Relaxed structures: Cd4ZnTe5

One point defect at a time was put into Cd4ZnTe5: Cd vacancy (site 4 of 4); Te vacancy (site 1 of 5); Te vacancy (site 2 of 5). The perfect cell has 30 atoms. Its lattice was held, and the atoms relaxed.

Cd4ZnTe5 (Cm), relaxed in r2SCAN (VASP):
{"group": "Cm", "cell": {"a": 7.917, "b": 4.571, "c": 18.923, "beta": 98.02}, "sites": [["Cd", "2a", 0.2025, 0, 0.6075], ["Cd", "2a", 0.3011, 0.5, 0.4028], ["Cd", "2a", 0.3998, 0, 0.1983], ["Cd", "2a", 0.4979, 0.5, 0.9939], ["Te", "2a", 0.0486, 0, 0.1449], ["Te", "2a", 0.1469, 0.5, 0.9409], ["Te", "2a", 0.2525, 0, 0.7589], ["Te", "2a", 0.3513, 0.5, 0.5538], ["Te", "2a", 0.45, 0, 0.3493], ["Zn", "2a", 0.0993, 0.5, 0.7995]]}

A neutral Cd vacancy (site 4 of 4) in Cd4ZnTe5 (Cm), 30-atom cell, relaxed in r2SCAN (VASP):
29
Lattice="0 -7.9167 0 -6.856 -3.9583 0 2.2853 -1.3194 -18.7378" pbc="T T T"
Cd -2.282 -9.238 -18.601
Cd -4.568 -5.279 -18.591
Cd 0.002 -5.279 -18.591
Te -4.567 -10.551 -17.575
Te -2.287 -6.603 -17.575
Te 0.006 -2.642 -17.573
Zn -4.582 -10.507 -14.865
Zn -2.333 -6.612 -14.865
Zn 0.042 -2.663 -14.865
Te -0.005 -7.916 -14.153
Te -2.289 -3.954 -14.153
Te -4.572 -7.916 -14.078
Cd 0 -7.914 -11.226
Cd -2.287 -3.96 -11.226
Te -2.48 -9.124 -10.502
Te -4.572 -5.506 -10.502
Te 0.197 -5.163 -10.502
Cd -2.28 -9.239 -7.705
Cd -4.571 -5.273 -7.705
Cd -0.005 -5.28 -7.705
Te -4.57 -10.557 -6.611
Te -2.284 -6.597 -6.611
Te 0 -2.639 -6.606
Cd -4.569 -10.562 -3.771
Cd -2.279 -6.595 -3.771
Cd -0.004 -2.637 -3.765
Te -4.567 -7.919 -2.727
Te 0.002 -7.915 -2.714
Te -2.285 -3.961 -2.714

A neutral Cd vacancy (site 4 of 4) in Cd4ZnTe5 (Cm), 30-atom cell, relaxed in PBEsol (VASP):
29
Lattice="0 -7.8438 0 -6.7929 -3.9219 0 2.2643 -1.3073 -18.5508" pbc="T T T"
Cd -2.263 -9.152 -18.42
Cd -4.529 -5.227 -18.401
Cd -0.002 -5.23 -18.401
Te -4.525 -10.45 -17.388
Te -2.27 -6.544 -17.388
Te 0.004 -2.617 -17.388
Zn -4.525 -10.407 -14.696
Zn -2.307 -6.565 -14.696
Zn 0.049 -2.643 -14.697
Te 0.004 -7.846 -13.998
Te -2.261 -3.924 -13.998
Te -4.526 -7.845 -13.87
Cd -0.002 -7.84 -11.09
Cd -2.268 -3.921 -11.09
Te -2.499 -9.016 -10.426
Te -4.531 -5.498 -10.424
Te 0.232 -5.093 -10.424
Cd -2.262 -9.152 -7.651
Cd -4.53 -5.226 -7.649
Cd -0.003 -5.23 -7.649
Te -4.529 -10.462 -6.561
Te -2.262 -6.535 -6.561
Te -0.004 -2.613 -6.557
Cd -4.529 -10.465 -3.744
Cd -2.259 -6.533 -3.744
Cd -0.008 -2.61 -3.738
Te -4.528 -7.844 -2.708
Te 0 -7.841 -2.689
Te -2.267 -3.924 -2.689

A neutral Te vacancy (site 1 of 5) in Cd4ZnTe5 (Cm), 30-atom cell, relaxed in r2SCAN (VASP):
29
Lattice="0 -7.9167 0 -6.856 -3.9583 0 2.2853 -1.3194 -18.7378" pbc="T T T"
Cd -4.423 -5.375 -18.629
Cd 0.158 -5.357 -18.629
Te -4.289 -10.567 -17.82
Te -2.135 -6.835 -17.82
Te 0.072 -2.68 -17.733
Zn -4.394 -10.572 -15.121
Zn -2.183 -6.742 -15.121
Zn 0.064 -2.676 -15.06
Te -4.499 -7.958 -14.253
Te 0.133 -7.952 -14.28
Te -2.189 -4.056 -14.28
Cd -4.597 -7.902 -11.365
Cd 0.04 -7.902 -11.403
Cd -2.278 -4 -11.403
Te -2.285 -9.236 -10.405
Te -4.561 -5.26 -10.268
Te -0.01 -5.295 -10.268
Cd -2.461 -9.135 -7.57
Cd -0.114 -5.337 -7.37
Cd -4.576 -5.149 -7.37
Te -0.105 -2.578 -6.604
Te -4.627 -10.421 -6.251
Te -2.43 -6.616 -6.251
Cd -0.561 -2.315 -3.875
Cd -4.421 -9.855 -3.286
Cd -2.818 -7.077 -3.286
Te -0.015 -7.724 -2.726
Te -2.46 -4.042 -2.726
Cd -4.314 -8.065 -0.598

A neutral Te vacancy (site 1 of 5) in Cd4ZnTe5 (Cm), 30-atom cell, relaxed in PBEsol (VASP):
29
Lattice="0 -7.8438 0 -6.7929 -3.9219 0 2.2643 -1.3073 -18.5508" pbc="T T T"
Cd -4.377 -5.327 -18.445
Cd 0.16 -5.312 -18.445
Te -4.234 -10.465 -17.657
Te -2.111 -6.788 -17.657
Te 0.066 -2.653 -17.569
Zn -4.367 -10.478 -14.974
Zn -2.167 -6.667 -14.974
Zn 0.055 -2.646 -14.913
Te -4.464 -7.881 -14.114
Te 0.128 -7.874 -14.137
Te -2.174 -4.018 -14.137
Cd -4.553 -7.83 -11.254
Cd 0.045 -7.832 -11.284
Cd -2.252 -3.967 -11.284
Te -2.262 -9.152 -10.3
Te -4.515 -5.214 -10.157
Te -0.006 -5.249 -10.157
Cd -2.434 -9.053 -7.489
Cd -0.108 -5.292 -7.286
Cd -4.528 -5.104 -7.286
Te -0.102 -2.556 -6.543
Te -4.578 -10.325 -6.171
Te -2.404 -6.56 -6.171
Cd -0.572 -2.284 -3.836
Cd -4.382 -9.76 -3.242
Cd -2.795 -7.013 -3.242
Te -0.014 -7.634 -2.701
Te -2.453 -4.015 -2.701
Cd -4.267 -7.995 -0.63

A neutral Te vacancy (site 2 of 5) in Cd4ZnTe5 (Cm), 30-atom cell, relaxed in r2SCAN (VASP):
29
Lattice="0 -7.9167 0 -6.856 -3.9583 0 2.2853 -1.3194 -18.7378" pbc="T T T"
Cd -4.553 -5.288 -18.689
Te -4.467 -10.557 -17.68
Te -2.25 -6.618 -17.668
Te 0.053 -2.728 -17.68
Zn -4.536 -10.544 -14.992
Zn -2.282 -6.599 -14.982
Zn 0.007 -2.675 -14.992
Te 0.003 -7.918 -14.226
Te -4.574 -7.934 -14.122
Te -2.273 -3.947 -14.122
Cd -0.16 -7.824 -11.382
Cd -4.668 -7.982 -11.217
Cd -2.278 -3.842 -11.217
Te -4.658 -5.227 -10.429
Te -2.334 -9.115 -10.082
Te -0.129 -5.297 -10.082
Cd -5.118 -4.962 -7.7
Cd -2.13 -8.55 -7.119
Cd -0.516 -5.755 -7.119
Te -4.576 -10.372 -6.551
Te -0.162 -2.726 -6.551
Cd -2.01 -6.756 -4.454
Cd -4.417 -10.66 -3.711
Cd 0.167 -2.72 -3.711
Te -4.27 -7.928 -2.917
Te -2.125 -4.213 -2.917
Te 0.07 -7.957 -2.813
Cd -4.441 -7.92 -0.037
Cd -2.218 -4.068 -0.037

A neutral Te vacancy (site 2 of 5) in Cd4ZnTe5 (Cm), 30-atom cell, relaxed in PBEsol (VASP):
29
Lattice="0 -7.8438 0 -6.7929 -3.9219 0 2.2643 -1.3073 -18.5508" pbc="T T T"
Cd -4.509 -5.24 -18.512
Te -4.418 -10.46 -17.512
Te -2.229 -6.557 -17.493
Te 0.057 -2.71 -17.512
Zn -4.5 -10.442 -14.842
Zn -2.274 -6.531 -14.82
Zn 0 -2.648 -14.842
Te -0.002 -7.842 -14.084
Te -4.539 -7.858 -13.971
Te -2.257 -3.906 -13.971
Cd -0.16 -7.752 -11.265
Cd -4.626 -7.91 -11.093
Cd -2.256 -3.804 -11.093
Te -4.618 -5.178 -10.328
Te -2.31 -9.028 -9.964
Te -0.13 -5.251 -9.964
Cd -5.086 -4.908 -7.621
Cd -2.112 -8.467 -7.038
Cd -0.516 -5.704 -7.038
Te -4.534 -10.258 -6.486
Te -0.176 -2.71 -6.486
Cd -1.979 -6.701 -4.441
Cd -4.367 -10.564 -3.675
Cd 0.172 -2.702 -3.675
Te -4.212 -7.852 -2.901
Te -2.099 -4.192 -2.901
Te 0.07 -7.884 -2.796
Cd -4.391 -7.845 -0.046
Cd -2.195 -4.04 -0.046
